Relaxed structures: GeSi2

A uniaxial stress strained GeSi2 along [010]. Positive strain is tensile. Indices refer to the conventional cell of the ordered crystal (Cm). The atoms and the rest of the lattice relaxed, so that the only stress is the imposed one.

GeSi2 (Cm), -0.8% uniaxial strain along [010], relaxed in PBE (GPAW):
{"group": "Cm", "cell": {"a": 10.933, "b": 3.897, "c": 13.028, "beta": 90.16}, "sites": [["Ge", "2a", 0.0274, 0, 0.5936], ["Ge", "2a", 0.0708, 0.5, 0.1536], ["Ge", "2a", 0.0718, 0.5, 0.3441], ["Ge", "2a", 0.2469, 0, 0.5567], ["Si", "2a", 0.0277, 0, 0.9088], ["Si", "2a", 0.2413, 0, 0.9434], ["Si", "2a", 0.2576, 0.5, 0.0494], ["Si", "2a", 0.2604, 0.5, 0.4457], ["Si", "2a", 0.4278, 0, 0.8449], ["Si", "2a", 0.4295, 0, 0.6634], ["Si", "2a", 0.469, 0.5, 0.0851], ["Si", "2a", 0.4699, 0.5, 0.4113]]}

GeSi2 (Cm), +0.8% uniaxial strain along [010], relaxed in PBE (GPAW):
{"group": "Cm", "cell": {"a": 10.909, "b": 3.96, "c": 12.985, "beta": 90.16}, "sites": [["Ge", "2a", 0.0274, 0, 0.5941], ["Ge", "2a", 0.0696, 0.5, 0.1531], ["Ge", "2a", 0.0707, 0.5, 0.3445], ["Ge", "2a", 0.2474, 0, 0.5561], ["Si", "2a", 0.0277, 0, 0.9085], ["Si", "2a", 0.2416, 0, 0.9439], ["Si", "2a", 0.2572, 0.5, 0.0488], ["Si", "2a", 0.2601, 0.5, 0.4461], ["Si", "2a", 0.4288, 0, 0.8453], ["Si", "2a", 0.4307, 0, 0.6631], ["Si", "2a", 0.4688, 0.5, 0.0855], ["Si", "2a", 0.4699, 0.5, 0.411]]}

GeSi2 (Cm), +1.6% uniaxial strain along [010], relaxed in PBE (GPAW):
{"group": "Cm", "cell": {"a": 10.897, "b": 3.991, "c": 12.962, "beta": 90.16}, "sites": [["Ge", "2a", 0.0274, 0, 0.5943], ["Ge", "2a", 0.0691, 0.5, 0.1529], ["Ge", "2a", 0.0701, 0.5, 0.3448], ["Ge", "2a", 0.2477, 0, 0.5557], ["Si", "2a", 0.0278, 0, 0.9084], ["Si", "2a", 0.2419, 0, 0.9441], ["Si", "2a", 0.257, 0.5, 0.0485], ["Si", "2a", 0.2599, 0.5, 0.4464], ["Si", "2a", 0.4294, 0, 0.8456], ["Si", "2a", 0.4312, 0, 0.6629], ["Si", "2a", 0.4688, 0.5, 0.0857], ["Si", "2a", 0.4698, 0.5, 0.4108]]}

GeSi2 (Cm), +1.6% uniaxial strain along [010], other dimensions held, relaxed in PBE (GPAW):
{"group": "Cm", "cell": {"a": 10.915, "b": 3.991, "c": 13.017, "beta": 90.14}, "sites": [["Ge", "2a", 0.0273, 0, 0.5941], ["Ge", "2a", 0.0692, 0.5, 0.1529], ["Ge", "2a", 0.0702, 0.5, 0.3447], ["Ge", "2a", 0.2476, 0, 0.5558], ["Si", "2a", 0.0277, 0, 0.9086], ["Si", "2a", 0.2419, 0, 0.9442], ["Si", "2a", 0.257, 0.5, 0.0484], ["Si", "2a", 0.2599, 0.5, 0.4465], ["Si", "2a", 0.4293, 0, 0.8455], ["Si", "2a", 0.431, 0, 0.663], ["Si", "2a", 0.4689, 0.5, 0.0854], ["Si", "2a", 0.4699, 0.5, 0.4111]]}
